Relaxed structures: K2PbSnBr6

In K2PbSnBr6 at 4 GPa, every Pb atom was replaced by Ge or Sr. Each began in the structure of K2PbSnBr6, and the atoms and the lattice relaxed at 4 GPa within its symmetry.

K2GeSnBr6 (P4/m), at 4 GPa, relaxed in LDA (VASP):
{"group": "P4/m", "cell": {"a": 7.234, "c": 5.412}, "sites": [["Br", "1a", 0, 0, 0], ["Br", "1c", 0.5, 0.5, 0], ["Br", "4k", 0.1752, 0.3405, 0.5], ["Ge", "1d", 0.5, 0.5, 0.5], ["K", "2e", 0, 0.5, 0], ["Sn", "1b", 0, 0, 0.5]]}

K2SrSnBr6 (P4/m), at 4 GPa, relaxed in LDA (VASP):
{"group": "P4/m", "cell": {"a": 7.422, "c": 5.578}, "sites": [["Br", "1a", 0, 0, 0], ["Br", "1c", 0.5, 0.5, 0], ["Br", "4k", 0.1539, 0.3413, 0.5], ["K", "2e", 0, 0.5, 0], ["Sn", "1b", 0, 0, 0.5], ["Sr", "1d", 0.5, 0.5, 0.5]]}
